Relaxed structures: Ni2CuAl5

In Ni2CuAl5, every Ni atom was replaced by Co, Rh or Pt. Each began in the structure of Ni2CuAl5, and the atoms and the lattice relaxed within its symmetry.

Ni2CuAl5 (Pm), relaxed in r2SCAN (our DFT code):
{"group": "Pm", "cell": {"a": 4.399, "b": 2.853, "c": 8.696, "beta": 104.48}, "sites": [["Al", "1a", 0.0094, 0, 0.0086], ["Al", "1a", 0.226, 0, 0.7544], ["Al", "1b", 0.3427, 0.5, 0.2655], ["Al", "1b", 0.7086, 0.5, 0.7341], ["Al", "1b", 0.9366, 0.5, 0.4804], ["Cu", "1b", 0.5186, 0.5, 0.0023], ["Ni", "1a", 0.4237, 0, 0.5044], ["Ni", "1a", 0.8345, 0, 0.2502]]}

Ni2CuAl5 (Pm), relaxed in BEEF-vdW (VASP):
{"group": "Pm", "cell": {"a": 4.437, "b": 2.901, "c": 8.775, "beta": 104.13}, "sites": [["Al", "1a", 0.0118, 0, 0.0085], ["Al", "1a", 0.2239, 0, 0.7529], ["Al", "1b", 0.3415, 0.5, 0.2649], ["Al", "1b", 0.7085, 0.5, 0.735], ["Al", "1b", 0.9359, 0.5, 0.4815], ["Cu", "1b", 0.5198, 0.5, 0.002], ["Ni", "1a", 0.4243, 0, 0.5038], ["Ni", "1a", 0.8342, 0, 0.2515]]}

Co2CuAl5 (Pm), relaxed in r2SCAN (our DFT code):
{"group": "Pm", "cell": {"a": 4.342, "b": 2.805, "c": 8.718, "beta": 103.01}, "sites": [["Al", "1a", 0.0065, 0, 0.0118], ["Al", "1a", 0.2259, 0, 0.7537], ["Al", "1b", 0.3425, 0.5, 0.2681], ["Al", "1b", 0.7075, 0.5, 0.7315], ["Al", "1b", 0.9389, 0.5, 0.4779], ["Co", "1a", 0.4331, 0, 0.5049], ["Co", "1a", 0.831, 0, 0.2519], ["Cu", "1b", 0.5145, 0.5, 0.0001]]}

Co2CuAl5 (Pm), relaxed in BEEF-vdW (VASP):
{"group": "Pm", "cell": {"a": 4.379, "b": 2.842, "c": 8.819, "beta": 102.84}, "sites": [["Al", "1a", 0.0088, 0, 0.0116], ["Al", "1a", 0.2233, 0, 0.7522], ["Al", "1b", 0.3425, 0.5, 0.2684], ["Al", "1b", 0.7073, 0.5, 0.7321], ["Al", "1b", 0.9379, 0.5, 0.4783], ["Co", "1a", 0.4331, 0, 0.5053], ["Co", "1a", 0.8314, 0, 0.252], ["Cu", "1b", 0.5156, 0.5, 0]]}

Rh2CuAl5 (Pm), relaxed in r2SCAN (our DFT code):
{"group": "Pm", "cell": {"a": 4.427, "b": 2.902, "c": 8.917, "beta": 102.46}, "sites": [["Al", "1a", 0.0057, 0, 0.0068], ["Al", "1a", 0.2293, 0, 0.7572], ["Al", "1b", 0.3388, 0.5, 0.2609], ["Al", "1b", 0.717, 0.5, 0.7403], ["Al", "1b", 0.937, 0.5, 0.4837], ["Cu", "1b", 0.5091, 0.5, 0.9932], ["Rh", "1a", 0.4341, 0, 0.5069], ["Rh", "1a", 0.8291, 0, 0.2509]]}

Rh2CuAl5 (Pm), relaxed in BEEF-vdW (VASP):
{"group": "Pm", "cell": {"a": 4.464, "b": 2.939, "c": 9.012, "beta": 102.27}, "sites": [["Al", "1a", 0.0075, 0, 0.0064], ["Al", "1a", 0.2264, 0, 0.7558], ["Al", "1b", 0.3384, 0.5, 0.2606], ["Al", "1b", 0.7167, 0.5, 0.7406], ["Al", "1b", 0.9368, 0.5, 0.4848], ["Cu", "1b", 0.5102, 0.5, 0.9933], ["Rh", "1a", 0.4337, 0, 0.5067], ["Rh", "1a", 0.8303, 0, 0.2517]]}

Pt2CuAl5 (Pm), relaxed in r2SCAN (our DFT code):
{"group": "Pm", "cell": {"a": 4.467, "b": 3.056, "c": 8.79, "beta": 102.61}, "sites": [["Al", "1a", 0.0081, 0, 0.004], ["Al", "1a", 0.2323, 0, 0.7576], ["Al", "1b", 0.3295, 0.5, 0.2546], ["Al", "1b", 0.7252, 0.5, 0.7448], ["Al", "1b", 0.9438, 0.5, 0.4893], ["Cu", "1b", 0.5049, 0.5, 0.9925], ["Pt", "1a", 0.4336, 0, 0.5056], ["Pt", "1a", 0.8226, 0, 0.2516]]}

Pt2CuAl5 (Pm), relaxed in BEEF-vdW (VASP):
{"group": "Pm", "cell": {"a": 4.496, "b": 3.11, "c": 8.863, "beta": 102.54}, "sites": [["Al", "1a", 0.0098, 0, 0.0039], ["Al", "1a", 0.2304, 0, 0.7564], ["Al", "1b", 0.3278, 0.5, 0.2538], ["Al", "1b", 0.7249, 0.5, 0.7447], ["Al", "1b", 0.9441, 0.5, 0.4904], ["Cu", "1b", 0.5062, 0.5, 0.9925], ["Pt", "1a", 0.4329, 0, 0.505], ["Pt", "1a", 0.8239, 0, 0.2531]]}

Pt2CuAl5 (Pm), held on the lattice of Ni2CuAl5, relaxed in r2SCAN (our DFT code):
{"group": "Pm", "cell": {"a": 4.399, "b": 2.853, "c": 8.697, "beta": 104.49}, "sites": [["Al", "1a", 0.0056, 0, 0.0013], ["Al", "1a", 0.2315, 0, 0.7586], ["Al", "1b", 0.3307, 0.5, 0.2507], ["Al", "1b", 0.7303, 0.5, 0.7485], ["Al", "1b", 0.9407, 0.5, 0.4949], ["Cu", "1b", 0.5, 0.5, 0.9912], ["Pt", "1a", 0.4365, 0, 0.5072], ["Pt", "1a", 0.8247, 0, 0.2475]]}

Pt2CuAl5 (Pm), held on the lattice of Ni2CuAl5, relaxed in BEEF-vdW (VASP):
{"group": "Pm", "cell": {"a": 4.437, "b": 2.901, "c": 8.775, "beta": 104.12}, "sites": [["Al", "1a", 0.0064, 0, 0.0014], ["Al", "1a", 0.231, 0, 0.7575], ["Al", "1b", 0.3271, 0.5, 0.2502], ["Al", "1b", 0.7305, 0.5, 0.7486], ["Al", "1b", 0.9432, 0.5, 0.4956], ["Cu", "1b", 0.5005, 0.5, 0.9912], ["Pt", "1a", 0.4383, 0, 0.5065], ["Pt", "1a", 0.8231, 0, 0.249]]}
